Relaxed structures: Ga4Se3S

One point defect at a time was put into strained Ga4Se3S: S vacancy; Ga vacancy (site 3 of 4); Se vacancy (site 2 of 3). The perfect cell has 32 atoms. Its lattice was held, and the atoms relaxed.

A neutral S vacancy in Ga4Se3S (P3m1), under -2.4% of biaxial strain in the (0001) plane, 32-atom cell, relaxed in PBE+D3(BJ) (GPAW):
{"group": "P3m1", "cell": {"a": 7.279, "c": 16.009}, "sites": [["Ga", "1b", "1/3", "2/3", 0.0705], ["Ga", "1b", "1/3", "2/3", 0.917], ["Ga", "1c", "2/3", "1/3", 0.4328], ["Ga", "1c", "2/3", "1/3", 0.5855], ["Ga", "3d", 0.1524, 0.3048, 0.5852], ["Ga", "3d", 0.1629, 0.3259, 0.4299], ["Ga", "3d", 0.3334, 0.1667, 0.0727], ["Ga", "3d", 0.3334, 0.1667, 0.9199], ["S", "3d", 0.0034, 0.5017, 0.6492], ["Se", "1a", 0, 0, 0.346], ["Se", "1c", "2/3", "1/3", 0.1511], ["Se", "1c", "2/3", "1/3", 0.842], ["Se", "3d", 0.1652, 0.3304, 0.8406], ["Se", "3d", 0.1675, 0.3351, 0.1504], ["Se", "3d", 0.5002, 0.0004, 0.3542]]}

A neutral Ga vacancy (site 3 of 4) in Ga4Se3S (P3m1), under -2.4% of biaxial strain in the (0001) plane, 32-atom cell, spin-polarized, relaxed in PBE+D3(BJ) (GPAW) (doubtful):
{"group": "P3m1", "cell": {"a": 7.279, "c": 16.009}, "sites": [["Ga", "1a", 0, 0, 0.6624], ["Ga", "1c", "2/3", "1/3", 0.0717], ["Ga", "1c", "2/3", "1/3", 0.919], ["Ga", "3d", 0.0136, 0.5068, 0.5729], ["Ga", "3d", 0.1665, 0.3331, 0.0717], ["Ga", "3d", 0.1701, 0.3403, 0.9184], ["Ga", "3d", 0.5034, 0.0068, 0.4193], ["S", "1b", "1/3", "2/3", 0.6505], ["S", "3d", 0.3566, 0.1783, 0.6507], ["Se", "1a", 0, 0, 0.1493], ["Se", "1a", 0, 0, 0.8403], ["Se", "1b", "1/3", "2/3", 0.3461], ["Se", "3d", 0.3038, 0.1519, 0.3558], ["Se", "3d", 0.5001, 0.0002, 0.1495], ["Se", "3d", 0.5006, 0.0012, 0.8392]]}

A neutral Se vacancy (site 2 of 3) in Ga4Se3S (P3m1), under -2.4% of biaxial strain in the (0001) plane, 32-atom cell, relaxed in PBE+D3(BJ) (GPAW):
{"group": "P3m1", "cell": {"a": 7.279, "c": 16.009}, "sites": [["Ga", "1a", 0, 0, 0.4268], ["Ga", "1a", 0, 0, 0.58], ["Ga", "1c", "2/3", "1/3", 0.0781], ["Ga", "1c", "2/3", "1/3", 0.9258], ["Ga", "3d", 0.1465, 0.293, 0.0786], ["Ga", "3d", 0.1621, 0.3242, 0.9237], ["Ga", "3d", 0.5006, 0.0012, 0.5787], ["Ga", "3d", 0.5008, 0.0015, 0.4254], ["S", "1b", "1/3", "2/3", 0.646], ["S", "3d", 0.3341, 0.167, 0.6474], ["Se", "1a", 0, 0, 0.8388], ["Se", "1b", "1/3", "2/3", 0.3486], ["Se", "3d", 0.0006, 0.5003, 0.8482], ["Se", "3d", 0.0041, 0.502, 0.1522], ["Se", "3d", 0.3313, 0.1657, 0.3471]]}
